Crystal record: CdGa2GeAs4 (I-42m)

This crystal was built from CdGa2SnAs4 (I-42m) by replacing Sn by Ge.

Method
VASP relaxed the cell in r2SCAN, with PBE PAW potentials (Ga_d, Ge_d, As, Cd), a 500 eV cutoff, Gaussian smearing of 0.02 eV. A copy was also relaxed with the hybrid HSE06 (VASP), PBEsol (GPAW) and the machine-learned potential PET-OMat-S+D3(BJ).

Computing times, on virtual CPUs of a shared Intel Xeon server
Method | k-points | One run
r2SCAN (VASP) | 6×6×6 | not given
r2SCAN (GPAW) | 6×6×6 | 3.7 min on 4 CPUs
PBEsol (GPAW) | 6×6×6 | 87 s on 2 CPUs
TASK (GPAW) | 6×6×6 | 3.8 min on 2 CPUs
r2SCAN-L (VASP) | 6×6×6 | not given
TPSSh (VASP) | 3×3×3 | not given
HSE06 (VASP) | 3×3×3 | not given
PET-OMat-S+D3(BJ) | n/a | under 1 s on 1 CPU
One run is the wall time to compute the 8-atom cell from scratch, at fixed geometry with those k-points, plus any analysis of its bands, orbitals and charges, which differs between methods. Semilocal runs correct the energies, forces and stresses of HSE06 (VASP) for a coarse k-mesh, and a single run's time leaves them out.

The HSE06 k-mesh is coarse, which can put its gap about 0.1 eV off.

Structure
data_CdGa2GeAs4
_symmetry_space_group_name_H-M 'I-42m'
_symmetry_Int_Tables_number 121
_cell_length_a 5.813
_cell_length_b 5.813
_cell_length_c 11.368
_cell_angle_alpha 90
_cell_angle_beta 90
_cell_angle_gamma 90
loop_
_atom_site_label
_atom_site_fract_x
_atom_site_fract_y
_atom_site_fract_z
Ga1 0 0.5 0.25
As1 0.2368 0.2368 0.3708
Cd1 0 0 0
Ge1 0 0 0.5

Cd has 4 As at 2.61 Å; Ga has 4 As at 2.47 Å; Ge has 4 As at 2.44 Å.

Stability
At 0 K, PBEsol finds no imaginary vibration at the zone centre.

Properties
Property | r2SCAN | HSE06 | PBEsol | PET-OMat-S+D3(BJ)
Band gap (eV) | 0.42 | 0.81 | 0.00 | n/a
Formation energy (eV/atom) | −0.294 | −0.306 | −0.176 | −0.143
Volume per atom (Å³) | 24.01 | 24.07 | 23.99 | 24.12
Bulk modulus (GPa) | 67 | n/a | 65 | 61
Harmonic-mean electron mass (m_e) | 0.029 | n/a | n/a | n/a
Harmonic-mean hole mass (m_e) | 0.08 | n/a | n/a | n/a
Shear modulus (GPa) | 39 | n/a | 35 | 30
Debye temperature from elasticity (K) | 307 | n/a | 291 | 271
Highest TO phonon at Γ (cm⁻¹) | n/a | n/a | 268 | 266

In r2SCAN the gap is direct; the valence edge is mainly As p; the conduction edge is mainly As s and Ga s.